Relaxed structures: Zr5Te6

In Zr5Te6, one Zr atom in 15 (site 1 of 4) was replaced by Na or Nb. All runs used one cell of 33 atoms, in which the atoms and the lattice relaxed.

Zr5Te6 (P-3m1), relaxed in r2SCAN+SOC:
{"group": "P-3m1", "cell": {"a": 11.821, "c": 7.146}, "sites": [["Te", "6i", 0.1071, 0.2143, 0.2882], ["Te", "6i", 0.1175, 0.5587, 0.2099], ["Te", "6i", 0.224, 0.4479, 0.7535], ["Zr", "1a", 0, 0, 0], ["Zr", "2d", "1/3", "2/3", 0.4896], ["Zr", "6g", 0, 0.2977, 0], ["Zr", "6h", 0, 0.3637, 0.5]]}

Na substituting for Zr (site 1 of 4) in Zr5Te6 (P-3m1), 1 in 15, relaxed in r2SCAN:
{"group": "P-3m1", "cell": {"a": 12.11, "c": 6.946}, "sites": [["Na", "1a", 0, 0, 0], ["Te", "6i", 0.1105, 0.221, 0.2846], ["Te", "6i", 0.1203, 0.5601, 0.2118], ["Te", "6i", 0.2243, 0.4486, 0.7541], ["Zr", "2d", "1/3", "2/3", 0.4921], ["Zr", "6g", 0, 0.3096, 0], ["Zr", "6h", 0, 0.3631, 0.5]]}

Na substituting for Zr (site 1 of 4) in Zr5Te6 (P-3m1), 1 in 15, relaxed in PBEsol:
{"group": "P-3m1", "cell": {"a": 11.852, "c": 6.897}, "sites": [["Na", "1a", 0, 0, 0], ["Te", "6i", 0.1087, 0.2173, 0.2901], ["Te", "6i", 0.1208, 0.5604, 0.2081], ["Te", "6i", 0.2251, 0.4501, 0.7569], ["Zr", "2d", "1/3", "2/3", 0.4908], ["Zr", "6g", 0, 0.307, 0], ["Zr", "6h", 0, 0.3622, 0.5]]}

Na substituting for Zr (site 1 of 4) in Zr5Te6 (P-3m1), 1 in 15, relaxed in r2SCAN+SOC:
{"group": "P-3m1", "cell": {"a": 12.108, "c": 6.948}, "sites": [["Na", "1a", 0, 0, 0], ["Te", "6i", 0.1106, 0.2211, 0.7153], ["Te", "6i", 0.1203, 0.5602, 0.7885], ["Te", "6i", 0.2243, 0.4485, 0.246], ["Zr", "2d", "1/3", "2/3", 0.508], ["Zr", "6g", 0, 0.3095, 0], ["Zr", "6h", 0, 0.3633, 0.5]]}

Na substituting for Zr (site 1 of 4) in Zr5Te6 (P-3m1), 1 in 15, relaxed in HSE06:
{"group": "P-3m1", "cell": {"a": 11.972, "c": 6.934}, "sites": [["Na", "1a", 0, 0, 0], ["Te", "6i", 0.1097, 0.2194, 0.2885], ["Te", "6i", 0.1194, 0.5597, 0.2094], ["Te", "6i", 0.2243, 0.4486, 0.7554], ["Zr", "2d", "1/3", "2/3", 0.4914], ["Zr", "6g", 0, 0.3064, 0], ["Zr", "6h", 0, 0.3637, 0.5]]}

Nb substituting for Zr (site 1 of 4) in Zr5Te6 (P-3m1), 1 in 15, relaxed in r2SCAN:
{"group": "P-3m1", "cell": {"a": 11.779, "c": 7.149}, "sites": [["Nb", "1a", 0, 0, 0], ["Te", "6i", 0.1056, 0.2112, 0.2848], ["Te", "6i", 0.1176, 0.5588, 0.2093], ["Te", "6i", 0.2241, 0.4482, 0.7536], ["Zr", "2d", "1/3", "2/3", 0.4885], ["Zr", "6g", 0, 0.2969, 0], ["Zr", "6h", 0, 0.3638, 0.5]]}

Nb substituting for Zr (site 1 of 4) in Zr5Te6 (P-3m1), 1 in 15, relaxed in PBEsol:
{"group": "P-3m1", "cell": {"a": 11.57, "c": 7.06}, "sites": [["Nb", "1a", 0, 0, 0], ["Te", "6i", 0.1046, 0.2093, 0.2882], ["Te", "6i", 0.1178, 0.5589, 0.2066], ["Te", "6i", 0.2253, 0.4505, 0.7567], ["Zr", "2d", "1/3", "2/3", 0.4867], ["Zr", "6g", 0, 0.2969, 0], ["Zr", "6h", 0, 0.3618, 0.5]]}

Nb substituting for Zr (site 1 of 4) in Zr5Te6 (P-3m1), 1 in 15, relaxed in r2SCAN+SOC:
{"group": "P-3m1", "cell": {"a": 11.778, "c": 7.146}, "sites": [["Nb", "1a", 0, 0, 0], ["Te", "6i", 0.1056, 0.2112, 0.2852], ["Te", "6i", 0.1176, 0.5588, 0.209], ["Te", "6i", 0.2241, 0.4481, 0.7535], ["Zr", "2d", "1/3", "2/3", 0.4883], ["Zr", "6g", 0, 0.2966, 0], ["Zr", "6h", 0, 0.3639, 0.5]]}

Nb substituting for Zr (site 1 of 4) in Zr5Te6 (P-3m1), 1 in 15, relaxed in HSE06:
{"group": "P-3m1", "cell": {"a": 11.668, "c": 7.106}, "sites": [["Nb", "1a", 0, 0, 0], ["Te", "6i", 0.1051, 0.2102, 0.7133], ["Te", "6i", 0.1177, 0.5589, 0.7924], ["Te", "6i", 0.2244, 0.4489, 0.2451], ["Zr", "2d", "1/3", "2/3", 0.5113], ["Zr", "6g", 0, 0.2957, 0], ["Zr", "6h", 0, 0.3638, 0.5]]}

Nb substituting for Zr (site 1 of 4) in Zr5Te6 (P-3m1), 1 in 15, relaxed in HISS:
{"group": "P-3m1", "cell": {"a": 11.678, "c": 7.092}, "sites": [["Nb", "1a", 0, 0, 0], ["Te", "6i", 0.1054, 0.2107, 0.2872], ["Te", "6i", 0.1177, 0.5588, 0.207], ["Te", "6i", 0.2242, 0.4484, 0.7542], ["Zr", "2d", "1/3", "2/3", 0.4888], ["Zr", "6g", 0, 0.295, 0], ["Zr", "6h", 0, 0.3648, 0.5]]}
